Relaxed structures: Cs2PtC2

In Cs2PtC2, every Cs atom was replaced by K or Rb. Each began in the structure of Cs2PtC2, and the atoms and the lattice relaxed within its symmetry.

Cs2PtC2 (P-3m1), relaxed in MS2 (VASP):
{"group": "P-3m1", "cell": {"a": 5.682, "c": 5.209}, "sites": [["C", "2c", 0, 0, 0.3784], ["Cs", "2d", "1/3", "2/3", 0.2737], ["Pt", "1a", 0, 0, 0]]}

Cs2PtC2 (P-3m1), relaxed in WC (SIESTA):
{"group": "P-3m1", "cell": {"a": 5.524, "c": 5.232}, "sites": [["C", "2c", 0, 0, 0.3758], ["Cs", "2d", "1/3", "2/3", 0.2685], ["Pt", "1a", 0, 0, 0]]}

K2PtC2 (P-3m1), relaxed in WC (SIESTA):
{"group": "P-3m1", "cell": {"a": 5.088, "c": 5.219}, "sites": [["C", "2c", 0, 0, 0.3754], ["K", "2d", "1/3", "2/3", 0.2708], ["Pt", "1a", 0, 0, 0]]}

Rb2PtC2 (P-3m1), relaxed in MS2 (VASP):
{"group": "P-3m1", "cell": {"a": 5.418, "c": 5.2}, "sites": [["C", "2c", 0, 0, 0.3781], ["Pt", "1a", 0, 0, 0], ["Rb", "2d", "1/3", "2/3", 0.2787]]}

Rb2PtC2 (P-3m1), relaxed in WC (SIESTA):
{"group": "P-3m1", "cell": {"a": 5.311, "c": 5.223}, "sites": [["C", "2c", 0, 0, 0.3754], ["Pt", "1a", 0, 0, 0], ["Rb", "2d", "1/3", "2/3", 0.2722]]}

Rb2PtC2 (P-3m1), held on the lattice of Cs2PtC2, relaxed in PBE (GPAW):
{"group": "P-3m1", "cell": {"a": 5.752, "c": 5.243}, "sites": [["C", "2c", 0, 0, 0.3778], ["Pt", "1a", 0, 0, 0], ["Rb", "2d", "1/3", "2/3", 0.2684]]}

Rb2PtC2 (P-3m1), held on the lattice of Cs2PtC2, relaxed in WC (SIESTA):
{"group": "P-3m1", "cell": {"a": 5.524, "c": 5.232}, "sites": [["C", "2c", 0, 0, 0.3752], ["Pt", "1a", 0, 0, 0], ["Rb", "2d", "1/3", "2/3", 0.2677]]}
